Relaxed structures: SrCo2GeP

One point defect at a time was put into SrCo2GeP: P-on-Co antisite; Co interstitial. The perfect cell has 25 atoms. Its lattice was held, and the atoms relaxed.

A neutral P-on-Co antisite in SrCo2GeP (I4mm), 25-atom cell, relaxed in r2SCAN:
25
Lattice="-5.6586 -1.8862 -6.0177 -5.6586 -1.8862 6.0177 -1.8862 5.6586 6.0177" pbc="T T T"
Co -7.525 -1.893 -3.207
Co -5.663 -0.041 -3.195
Sr -3.747 -0.008 0.018
Sr -7.467 -0.017 0.07
P -9.733 -1.888 1.397
P -5.62 1.906 1.732
P -1.864 1.893 1.738
P -9.45 1.867 1.769
P -5.786 -1.881 2.025
Co -9.425 -0.094 2.747
Co -5.636 3.848 2.739
P -8.057 -1.889 2.813
Co -7.526 1.885 2.77
Co -3.721 1.913 2.804
Co -5.534 0.088 2.866
Ge -7.503 3.751 4.149
Ge -11.222 -0.043 4.193
Ge -7.462 0.058 4.161
Ge -3.699 0.051 4.199
Ge -3.702 3.716 4.177
Sr -1.912 5.591 5.942
Sr -9.39 1.886 6.047
Sr -5.718 1.984 6.014
Co -7.425 1.823 8.906
Co -5.641 3.781 8.911

A neutral P-on-Co antisite in SrCo2GeP (I4mm), 25-atom cell, relaxed in PBEsol:
25
Lattice="-5.6515 -1.8838 -5.8273 -5.6515 -1.8838 5.8273 -1.8838 5.6515 5.8273" pbc="T T T"
Co -7.523 -1.889 -3.097
Co -5.639 -0.037 -3.118
Sr -3.746 -0.019 0.018
Sr -7.441 -0.02 0.066
P -9.701 -1.881 1.263
P -5.608 1.904 1.633
P -1.857 1.885 1.646
P -9.443 1.865 1.693
P -5.788 -1.879 1.965
Co -9.408 -0.103 2.646
Co -5.623 3.852 2.623
P -8.041 -1.892 2.743
Co -7.513 1.887 2.668
Co -3.717 1.902 2.707
Co -5.531 0.094 2.783
Ge -7.486 3.755 4.038
Ge -11.201 -0.049 4.098
Ge -7.46 0.07 4.071
Ge -3.706 0.06 4.133
Ge -3.71 3.69 4.092
Sr -1.927 5.576 5.743
Sr -5.73 2.001 5.837
Sr -9.364 1.888 5.854
Co -7.421 1.811 8.635
Co -5.638 3.78 8.652

A neutral Co interstitial in SrCo2GeP (I4mm), 25-atom cell, relaxed in r2SCAN:
{"group": "I4", "cell": {"a": 8.435, "c": 12.035}, "sites": [["Co", "2a", 0, 0, 0.1605], ["Co", "4b", 0, 0.5, 0.2578], ["Co", "8c", 0.0988, 0.2002, 0.2852], ["Co", "8c", 0.1068, 0.2022, 0.7566], ["Ge", "2a", 0, 0, 0.6503], ["Ge", "8c", 0.0922, 0.7218, 0.1559], ["P", "2a", 0, 0, 0.3773], ["P", "8c", 0.0905, 0.6992, 0.8523], ["Sr", "2a", 0, 0, 0.9564], ["Sr", "8c", 0.1035, 0.6937, 0.504]]}

A neutral Co interstitial in SrCo2GeP (I4mm), 25-atom cell, relaxed in PBEsol:
{"group": "I4", "cell": {"a": 8.425, "c": 11.655}, "sites": [["Co", "2a", 0, 0, 0.1601], ["Co", "4b", 0, 0.5, 0.2567], ["Co", "8c", 0.0981, 0.1989, 0.2895], ["Co", "8c", 0.1069, 0.2014, 0.7535], ["Ge", "2a", 0, 0, 0.6418], ["Ge", "8c", 0.0916, 0.7239, 0.154], ["P", "2a", 0, 0, 0.3874], ["P", "8c", 0.0898, 0.7002, 0.8533], ["Sr", "2a", 0, 0, 0.9542], ["Sr", "8c", 0.104, 0.6906, 0.5044]]}
